Relaxed structures: La2Pd2PAsO2

In La2Pd2PAsO2, a fraction x of the Pd atoms was replaced by Pt. Every composition used one cell of 16 atoms with 4 of these sites, and the atoms and the lattice relaxed.

La2Pd2PAsO2 (P4mm), relaxed in r2SCAN (VASP):
{"group": "P4mm", "cell": {"a": 4.193, "c": 8.329}, "sites": [["As", "1b", 0.5, 0.5, 0.4857], ["La", "1a", 0, 0, 0.279], ["La", "1b", 0.5, 0.5, 0.9993], ["O", "2c", 0, 0.5, 0.1396], ["P", "1a", 0, 0, 0.7867], ["Pd", "2c", 0, 0.5, 0.6496]]}

La2Pd2PAsO2 (P4mm), relaxed in PBEsol (VASP):
{"group": "P4mm", "cell": {"a": 4.16, "c": 8.176}, "sites": [["As", "1a", 0, 0, 0.482], ["La", "1a", 0, 0, 0.9981], ["La", "1b", 0.5, 0.5, 0.2807], ["O", "2c", 0, 0.5, 0.1398], ["P", "1b", 0.5, 0.5, 0.7895], ["Pd", "2c", 0, 0.5, 0.6495]]}

La4Pd3PtP2As2O4 (Fmm2), relaxed in PBEsol (VASP):
{"group": "Fmm2", "cell": {"a": 8.329, "b": 8.346, "c": 16.311}, "sites": [["As", "8c", 0, 0.2497, 0.4905], ["La", "8c", 0, 0.2485, 0.7493], ["La", "8d", 0.2484, 0, 0.3903], ["O", "4a", 0, 0, 0.3185], ["O", "4a", 0, 0, 0.8215], ["O", "8b", 0.25, 0.25, 0.32], ["P", "8d", 0.2472, 0, 0.6447], ["Pd", "4a", 0, 0, 0.0753], ["Pd", "8b", 0.25, 0.25, 0.0748], ["Pt", "4a", 0, 0, 0.5744]]}

La2PdPtPAsO2 (Pmm2), relaxed in r2SCAN (VASP):
{"group": "Pmm2", "cell": {"a": 4.199, "b": 4.218, "c": 8.285}, "sites": [["As", "1a", 0, 0, 0.5149], ["La", "1a", 0, 0, 0.0005], ["La", "1d", 0.5, 0.5, 0.7209], ["O", "1b", 0, 0.5, 0.86], ["O", "1c", 0.5, 0, 0.8603], ["P", "1d", 0.5, 0.5, 0.2143], ["Pd", "1c", 0.5, 0, 0.3502], ["Pt", "1b", 0, 0.5, 0.3499]]}

La2PdPtPAsO2 (Pmm2), relaxed in PBEsol (VASP):
{"group": "Pmm2", "cell": {"a": 4.164, "b": 4.181, "c": 8.149}, "sites": [["As", "1a", 0, 0, 0.5196], ["La", "1a", 0, 0, 0.0015], ["La", "1d", 0.5, 0.5, 0.7195], ["O", "1b", 0, 0.5, 0.8598], ["O", "1c", 0.5, 0, 0.86], ["P", "1d", 0.5, 0.5, 0.2103], ["Pd", "1c", 0.5, 0, 0.3503], ["Pt", "1b", 0, 0.5, 0.3499]]}

La4PdPt3P2As2O4 (Fmm2), unstable to distortion according to a learned potential, relaxed in PBEsol (VASP):
{"group": "Fmm2", "cell": {"a": 8.355, "b": 8.376, "c": 16.248}, "sites": [["As", "8d", 0.2489, 0, 0.4897], ["La", "8c", 0, 0.2481, 0.89], ["La", "8d", 0.2479, 0, 0.2493], ["O", "4a", 0, 0, 0.3219], ["O", "4a", 0, 0, 0.8182], ["O", "8b", 0.25, 0.25, 0.3201], ["P", "8c", 0, 0.2455, 0.1451], ["Pd", "4a", 0, 0, 0.5767], ["Pt", "4a", 0, 0, 0.0732], ["Pt", "8b", 0.25, 0.25, 0.0752]]}

La2Pt2PAsO2 (P4mm), relaxed in r2SCAN (VASP):
{"group": "P4mm", "cell": {"a": 4.229, "c": 8.229}, "sites": [["As", "1b", 0.5, 0.5, 0.4848], ["La", "1a", 0, 0, 0.2784], ["La", "1b", 0.5, 0.5, 0.9996], ["O", "2c", 0, 0.5, 0.1402], ["P", "1a", 0, 0, 0.7855], ["Pt", "2c", 0, 0.5, 0.6502]]}

La2Pt2PAsO2 (P4mm), relaxed in PBEsol (VASP):
{"group": "P4mm", "cell": {"a": 4.187, "c": 8.119}, "sites": [["As", "1b", 0.5, 0.5, 0.4788], ["La", "1a", 0, 0, 0.2796], ["La", "1b", 0.5, 0.5, 0.9983], ["O", "2c", 0, 0.5, 0.1403], ["P", "1a", 0, 0, 0.7907], ["Pt", "2c", 0, 0.5, 0.6505]]}
